Computed properties of In2GaAl3SbAs5 (Cm)

This crystal was derived from In2GaAl3Sb6 (Cm; itself made from InAlSb2 by substitution) by replacing 83.3% of the Sb by As in an ordered pattern.

We optimised the atoms and lattice with plane-wave r2SCAN in VASP, keeping the symmetry. We then ran the hybrid HSE06@PBE (GPAW) on the result. For comparison we relaxed it with PBEsol (VASP).

Computing times, on virtual CPUs of a shared Intel Xeon server
Method | k-points | One run
r2SCAN (VASP) | 6×6×2 | not given
r2SCAN (GPAW) | 6×6×2 | 15 min on 8 CPUs
PBEsol (VASP) | 6×6×2 | not given
mBJ (VASP) | 6×6×2 | not given
HSE06@PBE (GPAW) | 4×4×1 | 4.4 min on 2 CPUs
One run is the wall time to compute the 12-atom cell from scratch, at fixed geometry with those k-points, plus any analysis of its bands, orbitals and charges, which differs between methods.

data_In2GaAl3SbAs5
_symmetry_space_group_name_H-M 'Cm'
_symmetry_Int_Tables_number 8
_cell_length_a 13.823
_cell_length_b 4.17
_cell_length_c 11.805
_cell_angle_alpha 90
_cell_angle_beta 115.36
_cell_angle_gamma 90
loop_
_atom_site_label
_atom_site_fract_x
_atom_site_fract_y
_atom_site_fract_z
Al1 0.3351 0 0.6687
Al2 0.6566 0 0.332
Al3 0.0005 0 0.002
Ga1 0.3323 0 0.1537
In1 0.6706 0 0.8381
In2 0.0052 0 0.5059
As1 0.1642 0 0.9664
As2 0.8419 0 0.791
As3 0.4958 0 0.6318
As4 0.175 0 0.4591
Sb1 0.8253 0 0.2804
As5 0.4974 0 0.1209

Property | r2SCAN | HSE06@PBE | PBEsol
Band gap (eV) | 1.01 | 1.18 | 0.49
Formation energy (eV/atom) | −0.445 | n/a | −0.269
Volume per atom (Å³) | 25.62 | n/a | 25.51
Harmonic-mean electron mass (m_e) | 0.084 | n/a | 0.050
Harmonic-mean hole mass (m_e) | 0.16 | n/a | 0.11

In r2SCAN the gap is direct; the valence edge is mainly As p and Sb p; the conduction edge is mainly As s and Al s.

At 0 K, the machine-learned potential PET-OMat-S finds no imaginary vibration in a supercell of 48 atoms. Its r2SCAN energy of mixing from In2GaAl3Sb6 and In2GaAl3As6 in the Cm structure is +14 meV/atom.